Relaxed structures: CsTcO4

Films of CsTcO4 with (001) faces were cut to different thicknesses. Each has the bulk's composition, and bare surfaces. The in-plane lattice was held at the bulk's, and all atoms relaxed.

CsTcO4 (I41/a), relaxed in r2SCAN (VASP):
{"group": "I4_1/a", "origin": 2, "cell": {"a": 6.019, "c": 14.018}, "sites": [["Cs", "4a", 0, 0.25, 0.125], ["O", "16f", 0.0891, 0.4651, 0.695], ["Tc", "4b", 0, 0.25, 0.625]]}

CsTcO4 (I41/a), relaxed in PBEsol (VASP):
{"group": "I4_1/a", "origin": 2, "cell": {"a": 5.988, "c": 13.926}, "sites": [["Cs", "4a", 0, 0.25, 0.125], ["O", "16f", 0.0926, 0.4653, 0.6954], ["Tc", "4b", 0, 0.25, 0.625]]}

CsTcO4 (I41/a), relaxed in LDA (SIESTA) (doubtful: it relaxed to a cell whose proportions differ from the given one's by over 8%):
{"group": "I4_1/a", "origin": 2, "cell": {"a": 5.606, "c": 14.274}, "sites": [["Cs", "4a", 0, 0.25, 0.125], ["O", "16f", 0.0497, 0.497, 0.6938], ["Tc", "4b", 0, 0.25, 0.625]]}

The (001) surface of CsTcO4 (I41/a), 3.5 Å film, relaxed in r2SCAN (VASP):
6
Lattice="6.0132 0 0 0 6.0132 0 0 0 14.97" pbc="T T F"
O 1.937 0.907 6.506
O 4.077 5.106 6.506
Tc 3.007 0 7.485
Cs 0 3.007 7.485
O 3.914 1.07 8.464
O 2.099 4.943 8.464

The (001) surface of CsTcO4 (I41/a), 3.5 Å film, relaxed in PBEsol (VASP):
6
Lattice="5.988 0 0 0 5.988 0 0 0 14.97" pbc="T T F"
O 1.964 0.958 6.509
O 4.024 5.03 6.509
Tc 2.994 0 7.485
Cs 0 2.994 7.485
O 3.952 1.03 8.461
O 2.036 4.958 8.461

The (001) surface of CsTcO4 (I41/a), 3.5 Å film, relaxed in HSE06 (VASP) (doubtful):
6
Lattice="6.0953 0 0 0 6.0953 0 0 0 14.97" pbc="T T F"
O 2.058 0.982 6.521
O 4.037 5.113 6.521
Tc 3.048 0 7.485
Cs 0 3.048 7.485
O 4.029 0.989 8.449
O 2.066 5.106 8.449

The (001) surface of CsTcO4 (I41/a), 7.0 Å film, relaxed in r2SCAN (VASP):
12
Lattice="6.0132 0 0 0 6.0132 0 0 0 18.4509" pbc="T T F"
O 1.744 0.575 6.637
O 4.269 5.438 6.637
Cs 0 3.007 7.39
Tc 3.007 0 7.629
O 3.602 1.292 8.591
O 2.411 4.722 8.591
O 0.596 1.292 9.86
O 5.418 4.722 9.86
Tc 0 0 10.822
Cs 3.007 3.007 11.061
O 4.751 0.575 11.814
O 1.263 5.438 11.814

The (001) surface of CsTcO4 (I41/a), 7.0 Å film, relaxed in PBEsol (VASP):
12
Lattice="5.988 0 0 0 5.988 0 0 0 18.4509" pbc="T T F"
O 1.752 0.622 6.621
O 4.237 5.366 6.621
Cs 0 2.994 7.444
Tc 2.994 0 7.612
O 3.631 1.275 8.575
O 2.357 4.714 8.575
O 0.637 1.275 9.876
O 5.351 4.714 9.876
Tc 0 0 10.839
Cs 2.994 2.994 11.007
O 4.746 0.622 11.83
O 1.243 5.366 11.83

The (001) surface of CsTcO4 (I41/a), 7.0 Å film, relaxed in HSE06 (VASP):
12
Lattice="6.0953 0 0 0 6.0953 0 0 0 18.4509" pbc="T T F"
O 1.801 0.59 6.568
O 4.294 5.505 6.568
Cs 0 3.048 7.429
Tc 3.048 0 7.542
O 3.645 1.274 8.499
O 2.45 4.822 8.499
O 0.598 1.274 9.952
O 5.498 4.822 9.952
Tc 0 0 10.909
Cs 3.048 3.048 11.022
O 4.849 0.59 11.883
O 1.247 5.505 11.883

The (001) surface of CsTcO4 (I41/a), 7.0 Å film, relaxed in LDA (SIESTA):
12
Lattice="5.5933 0 0 0 5.5933 0 0 0 18.4509" pbc="T T F"
O 1.412 0.254 6.59
O 4.181 5.34 6.59
Cs 0 2.797 7.376
Tc 2.797 0 7.572
O 3.071 1.403 8.538
O 2.522 4.19 8.538
O 0.274 1.403 9.913
O 5.319 4.19 9.913
Tc 0 0 10.879
Cs 2.797 2.797 11.075
O 4.209 0.254 11.861
O 1.385 5.34 11.861

The (001) surface of CsTcO4 (I41/a), 10.4 Å film, relaxed in r2SCAN (VASP):
18
Lattice="6.0132 0 0 0 6.0132 0 0 0 21.9319" pbc="T T F"
O 1.727 0.554 6.519
O 4.286 5.459 6.519
Cs 0 3.007 7.423
Tc 3.007 0 7.501
O 3.571 1.3 8.47
O 2.442 4.713 8.47
O 0.506 1.307 9.984
O 5.507 4.706 9.984
Tc 0 0 10.966
Cs 3.007 3.007 10.966
O 4.706 0.506 11.948
O 1.307 5.507 11.948
O 1.3 2.442 13.462
O 4.713 3.571 13.462
Tc 0 3.007 14.431
Cs 3.007 0 14.509
O 5.459 1.727 15.413
O 0.554 4.286 15.413

The (001) surface of CsTcO4 (I41/a), 10.4 Å film, relaxed in PBEsol (VASP):
18
Lattice="5.988 0 0 0 5.988 0 0 0 21.9319" pbc="T T F"
O 1.743 0.618 6.56
O 4.245 5.37 6.56
Tc 2.994 0 7.543
Cs 0 2.994 7.478
O 3.619 1.274 8.513
O 2.369 4.714 8.513
O 0.55 1.292 9.984
O 5.438 4.696 9.984
Tc 0 0 10.966
Cs 2.994 2.994 10.966
O 4.696 0.55 11.947
O 1.292 5.438 11.947
O 1.274 2.369 13.419
O 4.714 3.619 13.419
Tc 0 2.994 14.389
Cs 2.994 0 14.454
O 5.37 1.743 15.372
O 0.618 4.245 15.372

The (001) surface of CsTcO4 (I41/a), 10.4 Å film, relaxed in HSE06 (VASP):
18
Lattice="6.0953 0 0 0 6.0953 0 0 0 21.9319" pbc="T T F"
O 1.797 0.59 6.492
O 4.298 5.505 6.492
Cs 0 3.048 7.417
Tc 3.048 0 7.462
O 3.64 1.272 8.423
O 2.455 4.824 8.423
O 0.52 1.289 9.996
O 5.575 4.807 9.996
Tc 0 0 10.966
Cs 3.048 3.048 10.966
O 4.807 0.52 11.936
O 1.289 5.575 11.936
O 1.272 2.455 13.509
O 4.824 3.64 13.509
Cs 3.048 0 14.515
Tc 0 3.048 14.47
O 5.505 1.797 15.439
O 0.59 4.298 15.439

The (001) surface of CsTcO4 (I41/a), 10.4 Å film, relaxed in LDA (SIESTA):
18
Lattice="5.5933 0 0 0 5.5933 0 0 0 21.9319" pbc="T T F"
O 1.399 0.213 6.463
O 4.194 5.38 6.463
Tc 2.797 0 7.436
Cs 0 2.797 7.383
O 3.019 1.409 8.405
O 2.574 4.184 8.405
O 0.199 1.397 9.982
O 5.394 4.196 9.982
Tc 0 0 10.966
Cs 2.797 2.797 10.966
O 4.196 0.199 11.95
O 1.397 5.394 11.95
O 1.409 2.574 13.527
O 4.184 3.019 13.527
Cs 2.797 0 14.549
Tc 0 2.797 14.496
O 5.38 1.399 15.469
O 0.213 4.194 15.469

The (001) surface of CsTcO4 (I41/a), 13.9 Å film, relaxed in r2SCAN (VASP):
24
Lattice="6.0132 0 0 0 6.0132 0 0 0 25.4128" pbc="T T F"
O 1.727 0.553 6.521
O 4.286 5.46 6.521
Cs 0 3.007 7.368
Tc 3.007 0 7.505
O 3.572 1.3 8.474
O 2.441 4.713 8.474
O 0.511 1.31 9.905
O 5.502 4.703 9.905
Tc 0 0 10.882
Cs 3.007 3.007 10.98
O 4.709 0.503 11.868
O 1.304 5.51 11.868
O 1.304 2.503 13.545
O 4.709 3.51 13.545
Cs 3.007 0 14.433
Tc 0 3.007 14.531
O 5.502 1.697 15.507
O 0.511 4.317 15.507
O 2.441 1.707 16.939
O 3.572 4.307 16.939
Tc 3.007 3.007 17.908
Cs 0 0 18.045
O 4.286 2.454 18.891
O 1.727 3.56 18.891

The (001) surface of CsTcO4 (I41/a), 13.9 Å film, relaxed in LDA (SIESTA):
24
Lattice="5.5933 0 0 0 5.5933 0 0 0 25.4128" pbc="T T F"
O 1.406 0.244 6.445
O 4.187 5.349 6.445
Cs 0 2.797 7.312
Tc 2.797 0 7.422
O 3.054 1.404 8.39
O 2.539 4.189 8.39
O 0.238 1.395 9.89
O 5.355 4.199 9.89
Tc 0 0 10.869
Cs 2.797 2.797 10.953
O 4.203 0.232 11.855
O 1.39 5.361 11.855
O 1.39 2.565 13.558
O 4.203 3.029 13.558
Cs 2.797 0 14.459
Tc 0 2.797 14.544
O 5.355 1.402 15.522
O 0.238 4.191 15.522
O 2.539 1.393 17.023
O 3.054 4.201 17.023
Tc 2.797 2.797 17.991
Cs 0 0 18.1
O 4.187 2.553 18.968
O 1.406 3.04 18.968
